Crystal record: Pt4Zn (R-3m)

This crystal was modelled from Pt4Cu (R-3m) by replacing Cu by Zn.

Structure relaxed by r2SCAN in a DFT program. Relaxed separately: the hybrid HISS, PBEsol and the machine-learned potential PET-OMat-S.

Computing times, on virtual CPUs of a shared AMD EPYC server
Method | k-points | One run
r2SCAN | 16×16×16 | 2.3 min on 1 CPU
PBEsol | 16×16×16 | 78 s on 1 CPU
r2SCAN+rVV10 | 16×16×16 | 2 min on 2 CPUs
HISS | 13×13×13 | 54 s on 16 CPUs
PET-OMat-S | n/a | under 1 s on 1 CPU
One run is the wall time to compute the 5-atom cell from scratch, at fixed geometry with those k-points, plus any analysis of its bands, orbitals and charges, which differs between methods.

HISS tends to make a metal's bands too wide and its moments too large, so a GGA is often nearer to measurement. HISS is a doubly range-separated hybrid on PBE, with exact exchange only at middle range. The density of states is a broadened average over interpolated bands, and can be 20% or more from the value at the Fermi level itself.

{"space_group": "R-3m (No. 166, hexagonal axes)", "abc_angstrom": [2.777, 2.777, 33.487], "angles": [90, 90, 120], "sites": [["Zn", "3a", 0, 0, 0], ["Pt", "6c", 0, 0, 0.2012], ["Pt", "6c", 0, 0, 0.3951]]}

At 0 K, r2SCAN finds no imaginary vibration at the zone centre.

Formation energy (eV/atom): r2SCAN gives −0.221, PBEsol gives −0.196, PET-OMat-S gives −0.211
Volume per atom (Å³): r2SCAN gives 14.91, HISS gives 14.70, PBEsol gives 14.67, PET-OMat-S gives 15.25
Bulk modulus (GPa): PBEsol gives 254, PET-OMat-S gives 215
Density of states at E_F (states/eV per atom): r2SCAN gives 0.98, HISS gives 0.71, PBEsol gives 1.05
Shear modulus (GPa): PBEsol gives 76, PET-OMat-S gives 60
Debye temperature from elasticity (K): PBEsol gives 274, PET-OMat-S gives 244
Highest phonon at Γ (cm⁻¹): r2SCAN gives 243, PBEsol gives 244, PET-OMat-S gives 235

It has no band gap in r2SCAN, and the states at the Fermi level are mainly Pt d. It has none in HISS either.